Crystal record: CdBiSbF8 (Cm)

CdBiSbF8 was built from MgSb2F8 (C2/m) by replacing 50% of the Sb by Bi in an ordered pattern, then replacing Mg by Cd. Relaxed with r2SCAN+D3(BJ) (VASP) in place of r2SCAN+D3(BJ) (our DFT code), this cell has proportions that differ by 4%, so its geometry is uncertain.

How was it computed?
We optimised the atoms and lattice with plane-wave r2SCAN+D3(BJ) in our DFT code, keeping the symmetry. For comparison we relaxed it with the hybrid HSE06+D3(BJ) (our DFT code).

Computing times, on virtual CPUs of a shared AMD EPYC server
Method | k-points | One run
r2SCAN+D3(BJ) (our DFT code) | 4×4×6 | 87 s on 1 CPU
r2SCAN+D3(BJ) (VASP) | 4×4×6 | not given
LAK (VASP) | 4×4×6 | not given
TM (VASP) | 4×4×6 | not given
DD-RSH-CAM (VASP) | 3×3×3 | not given
HSE06+D3(BJ) (our DFT code) | 3×3×4 | 2 min on 1 CPU
HSE06+D3(BJ) (VASP) | 3×3×3 | not given
HSE06+BSE (VASP) | 5×5×6 | not given
One run is the wall time to compute the 11-atom cell from scratch, at fixed geometry with those k-points, plus any analysis of its bands, orbitals and charges, which differs between methods. One run of DD-RSH-CAM (VASP) leaves out the run for its permittivity. Semilocal runs correct the energies, forces and stresses of HSE06+D3(BJ) (our DFT code) for a coarse k-mesh, and a single run's time leaves them out. The time of a method with +BSE in its name includes its semilocal bands and screening, but not the run whose gap it borrows.

Spin-orbit coupling is left out of the properties listed below, though the crystal holds Bi and Sb. HSE06+D3(BJ) (our DFT code): In tests on layered crystals, this functional made a layer's own lattice about 1% too small, and put the layers about 3% too close. The HSE06+D3(BJ) k-mesh is coarse, which can put its gap about 0.05 eV off.

Where are the atoms?
The crystal is monoclinic (Cm). Its primitive cell in fractional coordinates:
a, b, c = 6.24, 6.24, 4.822 Å; α, β, γ = 105.4°, 105.4°, 71.42°
F 0.1267 0.1267 0.6972
F 0.8527 0.8527 0.2703
F 0.3976 0.3976 0.1355
F 0.5927 0.5927 0.8958
F 0.9552 0.3707 0.2436
F 0.0471 0.6519 0.755
F 0.6519 0.0471 0.755
F 0.3707 0.9552 0.2436
Cd 0.0047 0.0047 0.0102
Bi 0.3292 0.3292 0.6595
Sb 0.6714 0.6714 0.3344

What does the calculation predict?
Property | Method and value
Band gap (eV) | r2SCAN+D3(BJ) gives 4.56, HSE06+D3(BJ) gives 5.44
Formation energy (eV/atom) | r2SCAN+D3(BJ) gives −2.500, HSE06+D3(BJ) gives −2.351
Volume per atom (Å³) | r2SCAN+D3(BJ) gives 15.29, HSE06+D3(BJ) gives 15.46
Bulk modulus (GPa) | HSE06+D3(BJ) gives 39

In r2SCAN+D3(BJ) the gap is indirect; the valence edge is mainly F p and Sb s. The hybrid DD-RSH-CAM in the program VASP disagrees on the band gap, giving 7.59 eV. Local-orbital LDA in the program SIESTA disagrees on the volume per atom, giving 13.60 Å³. Excitons were added by the Bethe-Salpeter equation (HSE06+BSE, in VASP), on PBEsol bands moved rigidly to the gap of HSE06+D3(BJ). In tests, such excitons' binding energies lay up to 35% above those of published calculations. The ions are held still. In a polar crystal their screening weakens the real binding, at times severalfold if it is well under 1 eV. The equation's k-mesh and limited bands can put its refractive index 5% off, or 10% near the absorption edge. HSE06's gap is often 1 to 3 eV too narrow in a wide-gap crystal, and about 1 eV in a thin film, which puts the excitons too low by as much, and an index up to 15% too high. In HSE06+BSE, the lowest direct exciton's binding energy is 1.14 eV, the lowest bright exciton's energy is 4.69 eV and the mean refractive index at 589 nm is 1.84. The binding energy counts from the smallest direct gap, and that exciton is bright.

What is known of its stability?
At 0 K, r2SCAN+D3(BJ) finds no imaginary vibration at the zone centre, though the machine-learned potential PET-MAD-S 1.6+D3(BJ) finds it unstable, with imaginary vibration in a supercell of 22 atoms (down to 42i cm⁻¹).